Relaxed structures: Zr4PtGa3

In Zr4PtGa3, one Pt atom in 4 was replaced by Pd or Au. All runs used one cell of 32 atoms, in which the atoms and the lattice relaxed.

Zr4PtGa3 (Pmm2), relaxed in r2SCAN (our DFT code):
{"group": "Pmm2", "cell": {"a": 3.872, "b": 3.875, "c": 10.306}, "sites": [["Ga", "1a", 0, 0, 0.5603], ["Ga", "1c", 0.5, 0, 0.0638], ["Ga", "1d", 0.5, 0.5, 0.2227], ["Pt", "1b", 0, 0.5, 0.7353], ["Zr", "1a", 0, 0, 0.2888], ["Zr", "1b", 0, 0.5, 0.0014], ["Zr", "1c", 0.5, 0, 0.7804], ["Zr", "1d", 0.5, 0.5, 0.4967]]}

Zr4PtGa3 (Pmm2), relaxed in BEEF-vdW (VASP):
{"group": "Pmm2", "cell": {"a": 3.851, "b": 3.937, "c": 10.367}, "sites": [["Ga", "1b", 0, 0.5, 0.5596], ["Ga", "1c", 0.5, 0, 0.2238], ["Ga", "1d", 0.5, 0.5, 0.0626], ["Pt", "1a", 0, 0, 0.7347], ["Zr", "1a", 0, 0, 0.0004], ["Zr", "1b", 0, 0.5, 0.2898], ["Zr", "1c", 0.5, 0, 0.4964], ["Zr", "1d", 0.5, 0.5, 0.7823]]}

Zr4PtGa3 (Pmm2), relaxed in HSE06 (our DFT code):
{"group": "Pmm2", "cell": {"a": 3.865, "b": 3.868, "c": 10.316}, "sites": [["Ga", "1b", 0, 0.5, 0.5608], ["Ga", "1c", 0.5, 0, 0.2223], ["Ga", "1d", 0.5, 0.5, 0.0639], ["Pt", "1a", 0, 0, 0.7353], ["Zr", "1a", 0, 0, 0.0011], ["Zr", "1b", 0, 0.5, 0.2895], ["Zr", "1c", 0.5, 0, 0.4958], ["Zr", "1d", 0.5, 0.5, 0.7808]]}

Pd substituting for Pt in Zr4PtGa3 (Pmm2), 1 in 4, relaxed in r2SCAN (our DFT code):
{"group": "Fmm2", "cell": {"a": 7.752, "b": 15.477, "c": 20.621}, "sites": [["Ga", "8b", 0.25, 0.25, 0.28], ["Ga", "8c", 0, 0.1249, 0.6113], ["Ga", "8c", 0, 0.1252, 0.1113], ["Ga", "8d", 0.2498, 0, 0.2804], ["Ga", "16e", 0.2497, 0.1251, 0.0319], ["Pd", "4a", 0, 0, 0.3669], ["Pt", "4a", 0, 0, 0.8676], ["Pt", "8c", 0, 0.2481, 0.3675], ["Zr", "4a", 0, 0, 0.0007], ["Zr", "4a", 0, 0, 0.5021], ["Zr", "8b", 0.25, 0.25, 0.1446], ["Zr", "8c", 0, 0.1247, 0.7482], ["Zr", "8c", 0, 0.1253, 0.2483], ["Zr", "8c", 0, 0.2496, 0.5005], ["Zr", "8d", 0.2493, 0, 0.1443], ["Zr", "16e", 0.2464, 0.1257, 0.8904]]}

Pd substituting for Pt in Zr4PtGa3 (Pmm2), 1 in 4, relaxed in PBEsol (our DFT code):
{"group": "Fmm2", "cell": {"a": 7.764, "b": 15.194, "c": 20.446}, "sites": [["Ga", "8b", 0.25, 0.25, 0.22], ["Ga", "8c", 0, 0.1249, 0.3883], ["Ga", "8c", 0, 0.1252, 0.8883], ["Ga", "8d", 0.2494, 0, 0.7196], ["Ga", "16e", 0.2498, 0.125, 0.9681], ["Pd", "4a", 0, 0, 0.6341], ["Pt", "4a", 0, 0, 0.1333], ["Pt", "8c", 0, 0.2482, 0.6333], ["Zr", "4a", 0, 0, 0.0002], ["Zr", "4a", 0, 0, 0.4991], ["Zr", "8b", 0.25, 0.25, 0.355], ["Zr", "8c", 0, 0.1247, 0.2516], ["Zr", "8c", 0, 0.1253, 0.7515], ["Zr", "8c", 0, 0.2496, 0.5004], ["Zr", "8d", 0.2495, 0, 0.8551], ["Zr", "16e", 0.2467, 0.1256, 0.1089]]}

Pd substituting for Pt in Zr4PtGa3 (Pmm2), 1 in 4, relaxed in BEEF-vdW (VASP):
{"group": "Fmm2", "cell": {"a": 7.893, "b": 15.36, "c": 20.746}, "sites": [["Ga", "8b", 0.25, 0.25, 0.2202], ["Ga", "8c", 0, 0.1249, 0.3881], ["Ga", "8c", 0, 0.1253, 0.8882], ["Ga", "8d", 0.2496, 0, 0.7198], ["Ga", "16e", 0.2497, 0.1251, 0.9687], ["Pd", "4a", 0, 0, 0.6338], ["Pt", "4a", 0, 0, 0.133], ["Pt", "8c", 0, 0.2479, 0.6331], ["Zr", "4a", 0, 0, 0], ["Zr", "4a", 0, 0, 0.4986], ["Zr", "8b", 0.25, 0.25, 0.3549], ["Zr", "8c", 0, 0.1247, 0.252], ["Zr", "8c", 0, 0.1254, 0.7518], ["Zr", "8c", 0, 0.2496, 0.5002], ["Zr", "8d", 0.2494, 0, 0.8552], ["Zr", "16e", 0.2459, 0.1258, 0.1084]]}

Pd substituting for Pt in Zr4PtGa3 (Pmm2), 1 in 4, relaxed in HSE06 (our DFT code):
{"group": "Fmm2", "cell": {"a": 7.733, "b": 15.464, "c": 20.642}, "sites": [["Ga", "8b", 0.25, 0.25, 0.2803], ["Ga", "8c", 0, 0.125, 0.6112], ["Ga", "8c", 0, 0.1253, 0.1111], ["Ga", "8d", 0.2499, 0, 0.7806], ["Ga", "16e", 0.2497, 0.1252, 0.0319], ["Pd", "4a", 0, 0, 0.3671], ["Pt", "4a", 0, 0, 0.8676], ["Pt", "8c", 0, 0.248, 0.3674], ["Zr", "4a", 0, 0, 0.0006], ["Zr", "4a", 0, 0, 0.5024], ["Zr", "8b", 0.25, 0.25, 0.145], ["Zr", "8c", 0, 0.1248, 0.7477], ["Zr", "8c", 0, 0.1255, 0.2478], ["Zr", "8c", 0, 0.2497, 0.5002], ["Zr", "8d", 0.2486, 0, 0.1445], ["Zr", "16e", 0.246, 0.1257, 0.8905]]}

Au substituting for Pt in Zr4PtGa3 (Pmm2), 1 in 4, relaxed in r2SCAN (our DFT code):
{"group": "Fmm2", "cell": {"a": 7.744, "b": 15.584, "c": 20.623}, "sites": [["Au", "4a", 0, 0, 0.3683], ["Ga", "8b", 0.25, 0.25, 0.2797], ["Ga", "8c", 0, 0.1251, 0.6115], ["Ga", "8c", 0, 0.1252, 0.1114], ["Ga", "8d", 0.2481, 0, 0.7799], ["Ga", "16e", 0.2493, 0.1251, 0.0317], ["Pt", "4a", 0, 0, 0.8676], ["Pt", "8c", 0, 0.2449, 0.3676], ["Zr", "4a", 0, 0, 0.0004], ["Zr", "4a", 0, 0, 0.5044], ["Zr", "8b", 0.25, 0.25, 0.1443], ["Zr", "8c", 0, 0.1249, 0.748], ["Zr", "8c", 0, 0.1256, 0.2482], ["Zr", "8c", 0, 0.2492, 0.5009], ["Zr", "8d", 0.2492, 0, 0.1439], ["Zr", "16e", 0.2385, 0.1277, 0.8902]]}

Au substituting for Pt in Zr4PtGa3 (Pmm2), 1 in 4, relaxed in PBEsol (our DFT code):
{"group": "Fmm2", "cell": {"a": 7.758, "b": 15.288, "c": 20.457}, "sites": [["Au", "4a", 0, 0, 0.6329], ["Ga", "8b", 0.25, 0.25, 0.2204], ["Ga", "8c", 0, 0.1251, 0.3882], ["Ga", "8c", 0, 0.1252, 0.8883], ["Ga", "8d", 0.2484, 0, 0.2202], ["Ga", "16e", 0.2493, 0.1251, 0.9683], ["Pt", "4a", 0, 0, 0.1331], ["Pt", "8c", 0, 0.2443, 0.6332], ["Zr", "4a", 0, 0, 0.0002], ["Zr", "4a", 0, 0, 0.4966], ["Zr", "8b", 0.25, 0.25, 0.3552], ["Zr", "8c", 0, 0.1249, 0.2519], ["Zr", "8c", 0, 0.1255, 0.7516], ["Zr", "8c", 0, 0.2491, 0.5], ["Zr", "8d", 0.2497, 0, 0.8556], ["Zr", "16e", 0.2383, 0.1277, 0.1089]]}

Au substituting for Pt in Zr4PtGa3 (Pmm2), 1 in 4, relaxed in BEEF-vdW (VASP):
{"group": "Fmm2", "cell": {"a": 7.886, "b": 15.456, "c": 20.757}, "sites": [["Au", "4a", 0, 0, 0.6322], ["Ga", "8b", 0.25, 0.25, 0.2207], ["Ga", "8c", 0, 0.1253, 0.3879], ["Ga", "8c", 0, 0.1253, 0.8881], ["Ga", "8d", 0.2485, 0, 0.2206], ["Ga", "16e", 0.2492, 0.1252, 0.9689], ["Pt", "4a", 0, 0, 0.1331], ["Pt", "8c", 0, 0.2436, 0.6332], ["Zr", "4a", 0, 0, 0.0001], ["Zr", "4a", 0, 0, 0.4957], ["Zr", "8b", 0.25, 0.25, 0.3551], ["Zr", "8c", 0, 0.1249, 0.2522], ["Zr", "8c", 0, 0.1256, 0.752], ["Zr", "8c", 0, 0.2491, 0.4998], ["Zr", "8d", 0.2496, 0, 0.8558], ["Zr", "16e", 0.2368, 0.1282, 0.1084]]}

Au substituting for Pt in Zr4PtGa3 (Pmm2), 1 in 4, relaxed in HSE06 (our DFT code):
{"group": "Fmm2", "cell": {"a": 7.717, "b": 15.597, "c": 20.636}, "sites": [["Au", "4a", 0, 0, 0.6313], ["Ga", "8b", 0.25, 0.25, 0.2201], ["Ga", "8c", 0, 0.1251, 0.3887], ["Ga", "8c", 0, 0.1253, 0.8888], ["Ga", "8d", 0.2475, 0, 0.2199], ["Ga", "16e", 0.2491, 0.1251, 0.9682], ["Pt", "4a", 0, 0, 0.1327], ["Pt", "8c", 0, 0.2434, 0.6325], ["Zr", "4a", 0, 0, 0.0001], ["Zr", "4a", 0, 0, 0.4952], ["Zr", "8b", 0.25, 0.25, 0.3554], ["Zr", "8c", 0, 0.1249, 0.2524], ["Zr", "8c", 0, 0.1257, 0.752], ["Zr", "8c", 0, 0.249, 0.4995], ["Zr", "8d", 0.2486, 0, 0.8559], ["Zr", "16e", 0.236, 0.128, 0.1097]]}
